Relaxed structures: Ga8Se5S3

Biaxial strain was applied to Ga8Se5S3 in the (100) plane. Positive strain is tensile. Indices refer to the conventional cell of the ordered crystal (Cm). On the hexagonal axes of the simpler crystal in which S and Se aren't told apart, (100) is of the type {0001}. The atoms and the rest of the lattice relaxed, so that the only stress is the imposed one.

Ga8Se5S3 (Cm), relaxed in r2SCAN+D3(BJ) (VASP):
{"group": "Cm", "cell": {"a": 32.315, "b": 3.689, "c": 6.383, "beta": 101.07}, "sites": [["Ga", "2a", 0.0377, 0, 0.0338], ["Ga", "2a", 0.0379, 0.5, 0.5449], ["Ga", "2a", 0.2128, 0.5, 0.3766], ["Ga", "2a", 0.213, 0, 0.8792], ["Ga", "2a", 0.2893, 0.5, 0.4469], ["Ga", "2a", 0.2897, 0, 0.9561], ["Ga", "2a", 0.461, 0.5, 0.9607], ["Ga", "2a", 0.4612, 0, 0.4712], ["S", "2a", 0.0705, 0, 0.738], ["S", "2a", 0.322, 0.5, 0.1504], ["S", "2a", 0.4286, 0.5, 0.6002], ["Se", "2a", 0.0747, 0.5, 0.2419], ["Se", "2a", 0.1752, 0.5, 0.0069], ["Se", "2a", 0.1758, 0, 0.5091], ["Se", "2a", 0.3266, 0, 0.6537], ["Se", "2a", 0.4241, 0, 0.0971]]}

Ga8Se5S3 (Cm), -1.2% biaxial strain in the (100) plane, relaxed in r2SCAN+D3(BJ) (VASP):
{"group": "Cm", "cell": {"a": 32.554, "b": 3.645, "c": 6.307, "beta": 100.84}, "sites": [["Ga", "2a", 0.0385, 0.5, 0.529], ["Ga", "2a", 0.0386, 0, 0.0386], ["Ga", "2a", 0.2107, 0.5, 0.0452], ["Ga", "2a", 0.211, 0, 0.5537], ["Ga", "2a", 0.2867, 0.5, 0.121], ["Ga", "2a", 0.2869, 0, 0.6229], ["Ga", "2a", 0.4623, 0, 0.4552], ["Ga", "2a", 0.4627, 0.5, 0.9651], ["S", "2a", 0.0714, 0, 0.3996], ["S", "2a", 0.1781, 0, 0.8503], ["S", "2a", 0.4295, 0.5, 0.2612], ["Se", "2a", 0.076, 0.5, 0.9029], ["Se", "2a", 0.1733, 0.5, 0.3468], ["Se", "2a", 0.3243, 0.5, 0.4912], ["Se", "2a", 0.3248, 0, 0.993], ["Se", "2a", 0.4252, 0, 0.7574]]}

Ga8Se5S3 (Cm), -1.2% biaxial strain in the (100) plane, relaxed in PBE+D3(BJ) (GPAW):
{"group": "Cm", "cell": {"a": 32.26, "b": 3.672, "c": 6.352, "beta": 101.1}, "sites": [["Ga", "2a", 0.0391, 0.5, 0.5306], ["Ga", "2a", 0.0394, 0, 0.0394], ["Ga", "2a", 0.21, 0.5, 0.0441], ["Ga", "2a", 0.2103, 0, 0.5515], ["Ga", "2a", 0.2874, 0.5, 0.1217], ["Ga", "2a", 0.2876, 0, 0.6245], ["Ga", "2a", 0.4616, 0, 0.4546], ["Ga", "2a", 0.462, 0.5, 0.964], ["S", "2a", 0.0733, 0, 0.4025], ["S", "2a", 0.1761, 0, 0.8474], ["S", "2a", 0.4275, 0.5, 0.259], ["Se", "2a", 0.078, 0.5, 0.9054], ["Se", "2a", 0.1713, 0.5, 0.3438], ["Se", "2a", 0.3263, 0.5, 0.4936], ["Se", "2a", 0.3269, 0, 0.996], ["Se", "2a", 0.4232, 0, 0.7552]]}

Ga8Se5S3 (Cm), -2.4% biaxial strain in the (100) plane, relaxed in r2SCAN+D3(BJ) (VASP):
{"group": "Cm", "cell": {"a": 32.717, "b": 3.601, "c": 6.23, "beta": 100.61}, "sites": [["Ga", "2a", 0.0383, 0.5, 0.528], ["Ga", "2a", 0.0385, 0, 0.0362], ["Ga", "2a", 0.2109, 0.5, 0.0473], ["Ga", "2a", 0.2112, 0, 0.5547], ["Ga", "2a", 0.2863, 0.5, 0.1221], ["Ga", "2a", 0.2866, 0, 0.6239], ["Ga", "2a", 0.4627, 0, 0.4548], ["Ga", "2a", 0.463, 0.5, 0.9636], ["S", "2a", 0.0715, 0, 0.3981], ["S", "2a", 0.1779, 0, 0.8517], ["S", "2a", 0.4295, 0.5, 0.2602], ["Se", "2a", 0.0764, 0.5, 0.9017], ["Se", "2a", 0.1729, 0.5, 0.3481], ["Se", "2a", 0.3245, 0.5, 0.4924], ["Se", "2a", 0.3248, 0, 0.9943], ["Se", "2a", 0.425, 0, 0.7562]]}

Ga8Se5S3 (Cm), -2.4% biaxial strain in the (100) plane, relaxed in PBE+D3(BJ) (GPAW):
{"group": "Cm", "cell": {"a": 32.47, "b": 3.628, "c": 6.275, "beta": 100.84}, "sites": [["Ga", "2a", 0.0388, 0.5, 0.5306], ["Ga", "2a", 0.0391, 0, 0.0379], ["Ga", "2a", 0.2103, 0.5, 0.0453], ["Ga", "2a", 0.2107, 0, 0.5516], ["Ga", "2a", 0.2871, 0.5, 0.1217], ["Ga", "2a", 0.2874, 0, 0.6242], ["Ga", "2a", 0.4619, 0, 0.4555], ["Ga", "2a", 0.4623, 0.5, 0.9635], ["S", "2a", 0.0733, 0, 0.4019], ["S", "2a", 0.1761, 0, 0.8477], ["S", "2a", 0.4275, 0.5, 0.259], ["Se", "2a", 0.0782, 0.5, 0.9051], ["Se", "2a", 0.1711, 0.5, 0.3444], ["Se", "2a", 0.3265, 0.5, 0.4936], ["Se", "2a", 0.3269, 0, 0.996], ["Se", "2a", 0.423, 0, 0.7552]]}

Ga8Se5S3 (Cm), -3.6% biaxial strain in the (100) plane, relaxed in r2SCAN+D3(BJ) (VASP):
{"group": "Cm", "cell": {"a": 32.927, "b": 3.557, "c": 6.154, "beta": 100.39}, "sites": [["Ga", "2a", 0.0379, 0.5, 0.529], ["Ga", "2a", 0.0382, 0, 0.0362], ["Ga", "2a", 0.2112, 0.5, 0.0475], ["Ga", "2a", 0.2115, 0, 0.5537], ["Ga", "2a", 0.2861, 0.5, 0.1219], ["Ga", "2a", 0.2863, 0, 0.623], ["Ga", "2a", 0.4629, 0, 0.4558], ["Ga", "2a", 0.4633, 0.5, 0.9635], ["S", "2a", 0.0714, 0, 0.3988], ["S", "2a", 0.178, 0, 0.8511], ["S", "2a", 0.4295, 0.5, 0.2602], ["Se", "2a", 0.0766, 0.5, 0.9024], ["Se", "2a", 0.1728, 0.5, 0.3475], ["Se", "2a", 0.3247, 0.5, 0.4923], ["Se", "2a", 0.3249, 0, 0.9939], ["Se", "2a", 0.4247, 0, 0.7566]]}

Ga8Se5S3 (Cm), -3.6% biaxial strain in the (100) plane, relaxed in PBE+D3(BJ) (GPAW):
{"group": "Cm", "cell": {"a": 32.672, "b": 3.583, "c": 6.198, "beta": 100.57}, "sites": [["Ga", "2a", 0.0385, 0.5, 0.5305], ["Ga", "2a", 0.0388, 0, 0.0361], ["Ga", "2a", 0.2106, 0.5, 0.0469], ["Ga", "2a", 0.211, 0, 0.5519], ["Ga", "2a", 0.2868, 0.5, 0.1219], ["Ga", "2a", 0.2871, 0, 0.6239], ["Ga", "2a", 0.4622, 0, 0.4564], ["Ga", "2a", 0.4626, 0.5, 0.9627], ["S", "2a", 0.0733, 0, 0.4009], ["S", "2a", 0.1761, 0, 0.8485], ["S", "2a", 0.4274, 0.5, 0.2588], ["Se", "2a", 0.0785, 0.5, 0.9046], ["Se", "2a", 0.1709, 0.5, 0.3452], ["Se", "2a", 0.3266, 0.5, 0.4938], ["Se", "2a", 0.327, 0, 0.9961], ["Se", "2a", 0.4227, 0, 0.755]]}

Ga8Se5S3 (Cm), -3.6% biaxial strain in the (100) plane, other dimensions held, relaxed in r2SCAN+D3(BJ) (VASP):
{"group": "Cm", "cell": {"a": 32.279, "b": 3.557, "c": 6.154, "beta": 100.69}, "sites": [["Ga", "2a", 0.0386, 0.5, 0.53], ["Ga", "2a", 0.0389, 0, 0.0386], ["Ga", "2a", 0.2105, 0.5, 0.0453], ["Ga", "2a", 0.2109, 0, 0.5518], ["Ga", "2a", 0.2867, 0.5, 0.1216], ["Ga", "2a", 0.287, 0, 0.6232], ["Ga", "2a", 0.4622, 0, 0.4555], ["Ga", "2a", 0.4627, 0.5, 0.9646], ["S", "2a", 0.0728, 0, 0.4017], ["S", "2a", 0.1767, 0, 0.848], ["S", "2a", 0.4281, 0.5, 0.2597], ["Se", "2a", 0.0777, 0.5, 0.9046], ["Se", "2a", 0.1715, 0.5, 0.3448], ["Se", "2a", 0.3259, 0.5, 0.493], ["Se", "2a", 0.3262, 0, 0.995], ["Se", "2a", 0.4236, 0, 0.756]]}

Ga8Se5S3 (Cm), -3.6% biaxial strain in the (100) plane, other dimensions held, relaxed in PBE+D3(BJ) (GPAW):
{"group": "Cm", "cell": {"a": 31.999, "b": 3.583, "c": 6.198, "beta": 100.95}, "sites": [["Ga", "2a", 0.0392, 0.5, 0.5313], ["Ga", "2a", 0.0396, 0, 0.0386], ["Ga", "2a", 0.2098, 0.5, 0.0447], ["Ga", "2a", 0.2104, 0, 0.5509], ["Ga", "2a", 0.2874, 0.5, 0.1218], ["Ga", "2a", 0.2879, 0, 0.6249], ["Ga", "2a", 0.4614, 0, 0.4549], ["Ga", "2a", 0.462, 0.5, 0.9631], ["S", "2a", 0.0748, 0, 0.4042], ["S", "2a", 0.1746, 0, 0.8454], ["S", "2a", 0.4259, 0.5, 0.257], ["Se", "2a", 0.0797, 0.5, 0.9067], ["Se", "2a", 0.1696, 0.5, 0.3428], ["Se", "2a", 0.3279, 0.5, 0.495], ["Se", "2a", 0.3284, 0, 0.9983], ["Se", "2a", 0.4216, 0, 0.7536]]}
